FeSeS (P21/c)

The starting structure is a calculated one from the Alexandria database (agm001027988).

Method
The geometry is from HSE06 (our DFT code, 420 eV cutoff) under symmetry constraints. Single-point runs followed with PBEsol+U (VASP; U = 5.3 eV on Fe d). Values from r2SCAN (our DFT code) follow a separate relaxation.

Computing times, on virtual CPUs of a shared AMD EPYC server
Method | k-points | One run
HSE06 (our DFT code) | 4×4×4 | 2.2 min on 2 CPUs
HSE06 (VASP) | 3×3×3 | not given
r2SCAN (our DFT code) | 4×4×4 | 47 s on 1 CPU
PBEsol+U (VASP) | 4×4×4 | not given
r2SCAN+rVV10 (our DFT code) | 4×4×4 | 35 s on 1 CPU
TASK (VASP) | 4×4×4 | not given
HISS (our DFT code) | 3×3×3 | 1.7 min on 1 CPU
One run is the wall time to compute the 12-atom cell from scratch, at fixed geometry with those k-points, plus any analysis of its bands, orbitals and charges, which differs between methods. Semilocal runs correct the energies, forces and stresses of HSE06 (VASP) for a coarse k-mesh, and a single run's time leaves them out.

The properties listed below are for a state with no moment on Fe. The formation energy's elemental references include the S8 molecule.

Structure
The crystal is monoclinic (P21/c). Its primitive cell in POSCAR format:
FeSeS
1.0
5.7778 0 0.0339
0 5.5994 0
-1.5523 0 5.5609
S Fe Se
4 4 4
Direct
0.1465 0.1206 0.8509
0.8535 0.8794 0.1491
0.8535 0.6206 0.6491
0.1465 0.3794 0.3509
0.239 0.0084 0.2446
0.761 0.9916 0.7554
0.761 0.5084 0.2554
0.239 0.4916 0.7446
0.3461 0.6213 0.1517
0.6539 0.3787 0.8483
0.6539 0.1213 0.3483
0.3461 0.8787 0.6517

Fe has 3 S at 2.27 to 2.28 and 3 Se at 2.35 to 2.40 Å.

Properties
Property | HSE06 | r2SCAN | PBEsol+U
Band gap (eV) | 2.24 | 1.03 | 1.38
Formation energy (eV/atom) | −0.324 | −0.406 | n/a
Volume per atom (Å³) | 15.02 | 14.94 | n/a
Harmonic-mean electron mass (m_e) | n/a | 1.663 | n/a
Harmonic-mean hole mass (m_e) | n/a | 0.84 | n/a

In HSE06 the gap is indirect. Local-orbital PBEsol in the program SIESTA disagrees on the harmonic-mean hole mass, giving 1.33 m_e. PBEsol in our DFT code disagrees on the formation energy, giving −0.586 eV/atom.

Stability
At 0 K, PBEsol in our DFT code finds no imaginary vibration at the zone centre.